Relaxed structures: Cd3HgTe4

Biaxial strain was applied to Cd3HgTe4 in the (100) plane. Positive strain is tensile. Indices refer to the conventional cell of the ordered crystal (Cm). On the cubic axes of the simpler crystal in which Cd and Hg aren't told apart, (100) is of the type {111}. The atoms and the rest of the lattice relaxed, so that the only stress is the imposed one.

Cd3HgTe4 (Cm), relaxed in PBEsol (VASP):
{"group": "Cm", "cell": {"a": 15.233, "b": 4.6, "c": 7.957, "beta": 100.07}, "sites": [["Cd", "2a", 0.2501, 0, 0.7499], ["Cd", "2a", 0.2503, 0.5, 0.2501], ["Cd", "2a", 0.4998, 0, 0.5003], ["Hg", "2a", 0.4999, 0.5, 0.0001], ["Te", "2a", 0.0625, 0, 0.6868], ["Te", "2a", 0.0629, 0.5, 0.1884], ["Te", "2a", 0.312, 0.5, 0.9371], ["Te", "2a", 0.3124, 0, 0.4374]]}

Cd3HgTe4 (Cm), -1% biaxial strain in the (100) plane, relaxed in PBEsol (VASP):
{"group": "Cm", "cell": {"a": 15.353, "b": 4.554, "c": 7.877, "beta": 99.89}, "sites": [["Cd", "2a", 0.0012, 0.5, 0.5], ["Cd", "2a", 0.2506, 0, 0.7503], ["Cd", "2a", 0.2508, 0.5, 0.2504], ["Hg", "2a", 0.0009, 0, 0.0003], ["Te", "2a", 0.1867, 0.5, 0.5623], ["Te", "2a", 0.187, 0, 0.0626], ["Te", "2a", 0.4362, 0, 0.811], ["Te", "2a", 0.4365, 0.5, 0.3131]]}

Cd3HgTe4 (Cm), +1% biaxial strain in the (100) plane, relaxed in PBEsol (VASP):
{"group": "Cm", "cell": {"a": 15.116, "b": 4.646, "c": 8.036, "beta": 100.25}, "sites": [["Cd", "2a", 0.0008, 0.5, 0.5006], ["Cd", "2a", 0.251, 0, 0.7501], ["Cd", "2a", 0.2512, 0.5, 0.2504], ["Hg", "2a", 0.0008, 0, 0.0005], ["Te", "2a", 0.0616, 0, 0.6866], ["Te", "2a", 0.062, 0.5, 0.188], ["Te", "2a", 0.311, 0.5, 0.9367], ["Te", "2a", 0.3116, 0, 0.4371]]}

Cd3HgTe4 (Cm), +2% biaxial strain in the (100) plane, relaxed in PBEsol (VASP):
{"group": "Cm", "cell": {"a": 15.001, "b": 4.692, "c": 8.116, "beta": 100.43}, "sites": [["Cd", "2a", 0.0018, 0.5, 0.5009], ["Cd", "2a", 0.2518, 0, 0.7503], ["Cd", "2a", 0.2521, 0.5, 0.2507], ["Hg", "2a", 0.0017, 0, 0.0008], ["Te", "2a", 0.0607, 0, 0.6865], ["Te", "2a", 0.0611, 0.5, 0.1876], ["Te", "2a", 0.31, 0.5, 0.9364], ["Te", "2a", 0.3107, 0, 0.4368]]}

Cd3HgTe4 (Cm), +2% biaxial strain in the (100) plane, other dimensions held, relaxed in PBEsol (VASP):
{"group": "Cm", "cell": {"a": 15.242, "b": 4.692, "c": 8.116, "beta": 100.27}, "sites": [["Cd", "2a", 0.0009, 0.5, 0.5006], ["Cd", "2a", 0.2509, 0, 0.7501], ["Cd", "2a", 0.2512, 0.5, 0.2504], ["Hg", "2a", 0.0007, 0, 0.0005], ["Te", "2a", 0.0616, 0, 0.6867], ["Te", "2a", 0.062, 0.5, 0.1878], ["Te", "2a", 0.311, 0.5, 0.9368], ["Te", "2a", 0.3116, 0, 0.4371]]}
